Relaxed structures: CoNi2Cu2

Films of CoNi2Cu2 with (110) faces were cut to different thicknesses. Each has the bulk's composition, and bare surfaces. Indices refer to the conventional cell of the ordered crystal (I4/mmm). The in-plane lattice was held at the bulk's, and all atoms relaxed.

CoNi2Cu2 (I4/mmm), spin-polarized, relaxed in PBEsol (VASP):
{"group": "I4/mmm", "cell": {"a": 2.477, "c": 17.492}, "sites": [["Co", "2a", 0, 0, 0], ["Cu", "4e", 0, 0, 0.198], ["Ni", "4e", 0, 0, 0.404]]}

The (110) surface of CoNi2Cu2 (I4/mmm), 3.5 Å film, spin-polarized, relaxed in PBEsol (VASP):
10
Lattice="3.5024 0 0 -1.7512 8.746 0 0 0 14.7511" pbc="T T F"
Ni 0 1.695 6.547
Cu 1.751 3.473 6.515
Cu 0 5.273 6.515
Ni 1.751 7.051 6.547
Co 1.751 0 6.615
Co 0 0 8.136
Ni 1.751 1.695 8.204
Cu 0 3.473 8.236
Cu 1.751 5.273 8.236
Ni 0 7.051 8.204

The (110) surface of CoNi2Cu2 (I4/mmm), 5.3 Å film, spin-polarized, relaxed in PBEsol (VASP):
15
Lattice="3.5024 0 0 -1.7512 8.746 0 0 0 16.5023" pbc="T T F"
Ni 0 1.664 6.54
Cu 1.751 3.456 6.49
Cu 0 5.29 6.49
Ni 1.751 7.082 6.54
Co 1.751 0 6.589
Co 0 0 8.251
Ni 1.751 1.708 8.251
Cu 0 3.48 8.251
Cu 1.751 5.266 8.251
Ni 0 7.038 8.251
Co 1.751 0 9.913
Ni 0 1.664 9.962
Cu 1.751 3.456 10.012
Cu 0 5.29 10.012
Ni 1.751 7.082 9.962

The (110) surface of CoNi2Cu2 (I4/mmm), 7.0 Å film, spin-polarized, relaxed in PBEsol (VASP):
20
Lattice="3.5024 0 0 -1.7512 8.746 0 0 0 18.2534" pbc="T T F"
Cu 1.751 3.454 6.471
Cu 0 5.292 6.471
Co 1.751 0 6.634
Ni 0 1.665 6.553
Ni 1.751 7.081 6.553
Co 0 0 8.239
Cu 0 3.486 8.216
Cu 1.751 5.26 8.216
Ni 1.751 1.713 8.252
Ni 0 7.033 8.252
Co 1.751 0 10.014
Ni 0 1.713 10.002
Cu 1.751 3.486 10.038
Cu 0 5.26 10.038
Ni 1.751 7.033 10.002
Co 0 0 11.62
Ni 1.751 1.665 11.701
Ni 0 7.081 11.701
Cu 0 3.454 11.783
Cu 1.751 5.292 11.783
